Relaxed structures: HfRuCoAl

In HfRuCoAl, every Co atom was replaced by Fe or Ni. Each began in the structure of HfRuCoAl, and the atoms and the lattice relaxed within its symmetry.

HfRuCoAl (F-43m), relaxed in optB86b-vdW (VASP):
{"group": "F-43m", "cell": {"a": 6.115}, "sites": [["Al", "4b", 0, 0, 0.5], ["Co", "4c", 0.25, 0.25, 0.25], ["Hf", "4a", 0, 0, 0], ["Ru", "4d", 0.25, 0.25, 0.75]]}

HfRuCoAl (F-43m), relaxed in mBEEF (VASP):
{"group": "F-43m", "cell": {"a": 6.071}, "sites": [["Al", "4b", 0, 0, 0.5], ["Co", "4c", 0.25, 0.25, 0.25], ["Hf", "4a", 0, 0, 0], ["Ru", "4d", 0.25, 0.25, 0.75]]}

HfRuCoAl (F-43m), relaxed in SCAN (VASP):
{"group": "F-43m", "cell": {"a": 6.072}, "sites": [["Al", "4b", 0, 0, 0.5], ["Co", "4c", 0.25, 0.25, 0.25], ["Hf", "4a", 0, 0, 0], ["Ru", "4d", 0.25, 0.25, 0.75]]}

HfRuFeAl (F-43m), spin-polarized, relaxed in PBEsol (our DFT code):
{"group": "F-43m", "cell": {"a": 6.096}, "sites": [["Al", "4b", 0, 0, 0.5], ["Fe", "4c", 0.25, 0.25, 0.25], ["Hf", "4a", 0, 0, 0], ["Ru", "4d", 0.25, 0.25, 0.75]]}

HfRuFeAl (F-43m), spin-polarized, relaxed in optB86b-vdW (VASP):
{"group": "F-43m", "cell": {"a": 6.123}, "sites": [["Al", "4b", 0, 0, 0.5], ["Fe", "4c", 0.25, 0.25, 0.25], ["Hf", "4a", 0, 0, 0], ["Ru", "4d", 0.25, 0.25, 0.75]]}

HfRuFeAl (F-43m), spin-polarized, relaxed in HSE06 (our DFT code):
{"group": "F-43m", "cell": {"a": 6.188}, "sites": [["Al", "4b", 0, 0, 0.5], ["Fe", "4c", 0.25, 0.25, 0.25], ["Hf", "4a", 0, 0, 0], ["Ru", "4d", 0.25, 0.25, 0.75]]}

HfRuNiAl (F-43m), relaxed in optB86b-vdW (VASP):
{"group": "F-43m", "cell": {"a": 6.159}, "sites": [["Al", "4b", 0, 0, 0.5], ["Hf", "4a", 0, 0, 0], ["Ni", "4c", 0.25, 0.25, 0.25], ["Ru", "4d", 0.25, 0.25, 0.75]]}

HfRuNiAl (F-43m), relaxed in mBEEF (VASP):
{"group": "F-43m", "cell": {"a": 6.109}, "sites": [["Al", "4b", 0, 0, 0.5], ["Hf", "4a", 0, 0, 0], ["Ni", "4c", 0.25, 0.25, 0.25], ["Ru", "4d", 0.25, 0.25, 0.75]]}

HfRuNiAl (F-43m), relaxed in SCAN (VASP):
{"group": "F-43m", "cell": {"a": 6.109}, "sites": [["Al", "4b", 0, 0, 0.5], ["Hf", "4a", 0, 0, 0], ["Ni", "4c", 0.25, 0.25, 0.25], ["Ru", "4d", 0.25, 0.25, 0.75]]}

HfRuNiAl (F-43m), relaxed in HSE06 (our DFT code):
{"group": "F-43m", "cell": {"a": 6.15}, "sites": [["Al", "4b", 0, 0, 0.5], ["Hf", "4a", 0, 0, 0], ["Ni", "4c", 0.25, 0.25, 0.25], ["Ru", "4d", 0.25, 0.25, 0.75]]}
